Computed properties of Rb3LiGe4 (Pnma)

This crystal was built from K3LiGe4 (Pnma) by replacing K by Rb.

Method
PBEsol: plane-wave DFT (GPAW), gave the structure
HSE06: hybrid DFT (VASP), at the PBEsol geometry
PET-OMat-S+D3(BJ): machine-learned potential, relaxed for itself

Computing times, on virtual CPUs of a shared server
Method | k-points | One run
PBEsol (GPAW) | 3×2×2 | 3.8 min on 8 CPUs
HSE06 (VASP) | 2×1×1 | not given
PET-OMat-S+D3(BJ) | n/a | under 1 s on 1 CPU
One run is the wall time to compute the 32-atom cell from scratch, at fixed geometry with those k-points, plus any analysis of its bands, orbitals and charges, which differs between methods.

Structure
The crystal is orthorhombic, Pnma (No. 62), with a = 7.866 Å, b = 9.943 Å, c = 12.828 Å. Its sites are Li 4a (0, 0, 0); Rb 4c (0.153, 1/4, 0.5993), 8d (0.156, 0.055, 0.3049); Ge 4c (0.132, 1/4, 0.8981), 8d (0.288, 0.123, 0.0474), 4c (0.006, 1/4, 0.0858).

Properties
Property | PBEsol | HSE06 | PET-OMat-S+D3(BJ)
Band gap (eV) | 0.98 | 1.64 | n/a
Formation energy (eV/atom) | −0.249 | n/a | −0.254
Volume per atom (Å³) | 31.36 | n/a | 31.20
Harmonic-mean electron mass (m_e) | 0.310 | n/a | n/a

In PBEsol the gap is direct; the valence edge is mainly Ge p; the conduction edge is mainly Ge s and Rb s.

Stability
At 0 K, PET-OMat-S+D3(BJ) finds it unstable against strain.